Relaxed structures: AlN

Films of AlN with (0001) faces were cut to different thicknesses. Each has the bulk's composition, and bare surfaces. The in-plane lattice was held at the bulk's, and all atoms relaxed.

The (0001) surface of AlN (P63/mmc), 10.4 Å film, relaxed in PBE (Quantum ESPRESSO):
10
Lattice="3.3155 0 0 -1.6578 2.8713 0 0 0 21.355" pbc="T T F"
N 1.658 0.957 6.442
Al 0 1.914 6.534
Al 1.658 0.957 8.566
N 0 1.914 8.584
N 1.658 0.957 10.678
Al 0 1.914 10.678
Al 1.658 0.957 12.789
N 0 1.914 12.771
Al 0 1.914 14.821
N 1.658 0.957 14.913

The (0001) surface of AlN (P63/mmc), 14.6 Å film, relaxed in PBE (Quantum ESPRESSO):
14
Lattice="3.3155 0 0 -1.6578 2.8713 0 0 0 25.5325" pbc="T T F"
N 1.658 0.957 6.43
Al 0 1.914 6.522
Al 1.658 0.957 8.554
N 0 1.914 8.572
N 1.658 0.957 10.665
Al 0 1.914 10.667
Al 1.658 0.957 12.766
N 0 1.914 12.766
N 1.658 0.957 14.868
Al 0 1.914 14.866
Al 1.658 0.957 16.978
N 0 1.914 16.96
Al 0 1.914 19.01
N 1.658 0.957 19.102

The (0001) surface of AlN (P63/mmc), 18.8 Å film, relaxed in PBE (Quantum ESPRESSO):
18
Lattice="3.3155 0 0 -1.6578 2.8713 0 0 0 29.71" pbc="T T F"
N 1.658 0.957 6.418
Al 0 1.914 6.51
Al 1.658 0.957 8.543
N 0 1.914 8.56
N 1.658 0.957 10.653
Al 0 1.914 10.655
Al 1.658 0.957 12.754
N 0 1.914 12.755
N 1.658 0.957 14.855
Al 0 1.914 14.855
Al 1.658 0.957 16.956
N 0 1.914 16.955
N 1.658 0.957 19.057
Al 0 1.914 19.055
N 0 1.914 21.15
Al 1.658 0.957 21.167
Al 0 1.914 23.2
N 1.658 0.957 23.292
